Computed properties of Cd2Be4S3Se3 (P3m1)

This crystal was modelled from Hg2Zn4S3Se3 (P3m1; itself made from ZnS by substitution) by replacing Zn by Be, then replacing Hg by Cd.

How was it computed?
Our DFT code relaxed the cell in r2SCAN, with our DFT code's soft PAW datasets, plane waves to 500 eV, Gaussian smearing of 0.1 eV. A copy was also relaxed with the hybrid HSE06 (our DFT code) and PBEsol (our DFT code).

Computing times, on virtual CPUs of a shared AMD EPYC server
Method | k-points | One run
r2SCAN (our DFT code) | 9×9×2 | 72 s on 1 CPU
PBEsol (our DFT code) | 9×9×2 | 38 s on 1 CPU
r2SCAN+rVV10 (VASP) | 9×9×2 | not given
HSE06 (our DFT code) | 9×9×2 | 62 s on 6 CPUs
HISS+SOC (our DFT code) | 9×9×2 | 4.8 min on 16 CPUs
One run is the wall time to compute the 12-atom cell from scratch, at fixed geometry with those k-points, plus any analysis of its bands, orbitals and charges, which differs between methods.

The formation energy's elemental references include the S8 molecule.

Where are the atoms?
The crystal is trigonal, P3m1 (No. 156), with a = 3.757 Å, c = 18.879 Å. Its sites are S 1c (2/3, 1/3, 0.9287), 1a (0, 0, 0.7855), 1c (2/3, 1/3, 0.2777); Be 1c (2/3, 1/3, 0.8195), 1a (0, 0, 0.6755), 1c (2/3, 1/3, 0.1683), 1b (1/3, 2/3, 0.5178); Se 1a (0, 0, 0.4789), 1b (1/3, 2/3, 0.6355), 1b (1/3, 2/3, 0.1298); Cd 1a (0, 0, 0.3409), 1b (1/3, 2/3, 0.9919).

What is known of its stability?
At 0 K, r2SCAN finds no imaginary vibration at the zone centre.

What does the calculation predict?
Property | r2SCAN | HSE06 | PBEsol
Band gap (eV) | 2.55 | 3.12 | 2.03
Formation energy (eV/atom) | −0.885 | −0.857 | −0.742
Volume per atom (Å³) | 19.23 | 19.15 | 18.79
Bulk modulus (GPa) | n/a | 71 | 72
Harmonic-mean electron mass (m_e) | 0.309 | 0.300 | 0.262
Harmonic-mean hole mass (m_e) | 0.67 | 0.61 | 0.62

In r2SCAN the gap is direct; the valence edge is mainly S p.